Relaxed structures: Mg3Zn4O7

In Mg3Zn4O7, every O atom was replaced by S or Te. Each began in the structure of Mg3Zn4O7, and the atoms and the lattice relaxed within its symmetry.

Mg3Zn4S7 (R3m), relaxed in r2SCAN:
{"group": "R3m", "cell": {"a": 3.888, "c": 66.936}, "sites": [["Mg", "3a", 0, 0, 0.1434], ["Mg", "3a", 0, 0, 0.4268], ["Mg", "3a", 0, 0, 0.5725], ["S", "3a", 0, 0, 0.1068], ["S", "3a", 0, 0, 0.2522], ["S", "3a", 0, 0, 0.3902], ["S", "3a", 0, 0, 0.5359], ["S", "3a", 0, 0, 0.6774], ["S", "3a", 0, 0, 0.8231], ["S", "3a", 0, 0, 0.9648], ["Zn", "3a", 0, 0, 0.2871], ["Zn", "3a", 0, 0, 0.7122], ["Zn", "3a", 0, 0, 0.8579], ["Zn", "3a", 0, 0, 0.9997]]}

Mg3Zn4S7 (R3m), relaxed in PBEsol:
{"group": "R3m", "cell": {"a": 3.868, "c": 66.739}, "sites": [["Mg", "3a", 0, 0, 0.1434], ["Mg", "3a", 0, 0, 0.4265], ["Mg", "3a", 0, 0, 0.5726], ["S", "3a", 0, 0, 0.1067], ["S", "3a", 0, 0, 0.2525], ["S", "3a", 0, 0, 0.3898], ["S", "3a", 0, 0, 0.5359], ["S", "3a", 0, 0, 0.6773], ["S", "3a", 0, 0, 0.8233], ["S", "3a", 0, 0, 0.9649], ["Zn", "3a", 0, 0, 0.2873], ["Zn", "3a", 0, 0, 0.712], ["Zn", "3a", 0, 0, 0.858], ["Zn", "3a", 0, 0, 0.9997]]}

Mg3Zn4Te7 (R3m), relaxed in r2SCAN:
{"group": "R3m", "cell": {"a": 4.418, "c": 76.364}, "sites": [["Mg", "3a", 0, 0, 0.1433], ["Mg", "3a", 0, 0, 0.4264], ["Mg", "3a", 0, 0, 0.5726], ["Te", "3a", 0, 0, 0.1067], ["Te", "3a", 0, 0, 0.2527], ["Te", "3a", 0, 0, 0.3897], ["Te", "3a", 0, 0, 0.5359], ["Te", "3a", 0, 0, 0.6773], ["Te", "3a", 0, 0, 0.8234], ["Te", "3a", 0, 0, 0.965], ["Zn", "3a", 0, 0, 0.2874], ["Zn", "3a", 0, 0, 0.712], ["Zn", "3a", 0, 0, 0.8581], ["Zn", "3a", 0, 0, 0.9997]]}

Mg3Zn4Te7 (R3m), relaxed in PBEsol:
{"group": "R3m", "cell": {"a": 4.385, "c": 76.025}, "sites": [["Mg", "3a", 0, 0, 0.4274], ["Mg", "3a", 0, 0, 0.5739], ["Mg", "3a", 0, 0, 0.8568], ["Te", "3a", 0, 0, 0.0349], ["Te", "3a", 0, 0, 0.1763], ["Te", "3a", 0, 0, 0.3228], ["Te", "3a", 0, 0, 0.4641], ["Te", "3a", 0, 0, 0.6106], ["Te", "3a", 0, 0, 0.747], ["Te", "3a", 0, 0, 0.8933], ["Zn", "3a", 0, 0, 0.0003], ["Zn", "3a", 0, 0, 0.1418], ["Zn", "3a", 0, 0, 0.2883], ["Zn", "3a", 0, 0, 0.7124]]}
